Crystal record: Pb4Cd2O4Br3Cl (P1)

Pb4Cd2O4Br3Cl was built from Pb2CdO2Cl2 (C2/m) by replacing 75% of the Cl by Br in an ordered pattern.

Method
Structure relaxed by r2SCAN+rVV10 in our DFT code. Also run on that structure: the hybrid HSE06 (our DFT code). Relaxed separately: rVV10 (our DFT code).

Computing times, on virtual CPUs of a shared AMD EPYC server
Method | k-points | One run
r2SCAN+rVV10 (our DFT code) | 4×4×4 | 82 s on 2 CPUs
r2SCAN+rVV10 (VASP) | 4×4×4 | not given
rVV10 (our DFT code) | 4×4×4 | 2.1 min on 1 CPU
r2SCAN+rVV10 (our DFT code, second run) | 4×4×4 | 56 s on 2 CPUs
B3PW91 (VASP) | 2×2×2 | not given
HSE06 (our DFT code) | 2×2×2 | 72 s on 1 CPU
One run is the wall time to compute the 14-atom cell from scratch, at fixed geometry with those k-points, plus any analysis of its bands, orbitals and charges, which differs between methods.

Spin-orbit coupling is left out of the properties listed below, though the crystal holds Pb. The formation energy's elemental references include the Br2 molecule.

Structure
Triclinic, P1 (No. 1), with a = 6.471 Å, b = 7.124 Å, c = 7.721 Å, α = 105.7°, β = 107.4°, γ = 99.4°
O (0.322, 0.934, 0.065), (0.322, 0.936, 0.564), (0.678, 0.067, 0.937), (0.678, 0.066, 0.436)
Br (0.166, 0.312, 0.870), (0.833, 0.690, 0.131), (0.835, 0.693, 0.632)
Cl (0.161, 0.291, 0.363)
Cd (0.002, 0.004, 0.005), (0.002, 0.005, 0.499)
Pb (0.602, 0.233, 0.708), (0.603, 0.232, 0.209), (0.398, 0.768, 0.292), (0.397, 0.769, 0.791)

Stability
At 0 K, rVV10 finds no imaginary vibration at the zone centre.

Properties
Property | Method and value
Band gap (eV) | r2SCAN+rVV10 gives 2.58, HSE06 gives 3.14, rVV10 gives 2.10
Formation energy (eV/atom) | r2SCAN+rVV10 gives −1.380, rVV10 gives −1.312
Volume per atom (Å³) | r2SCAN+rVV10 gives 22.52, rVV10 gives 23.38
Harmonic-mean electron mass (m_e) | r2SCAN+rVV10 gives 0.445

In r2SCAN+rVV10 the gap is indirect; the conduction edge is mainly Pb p.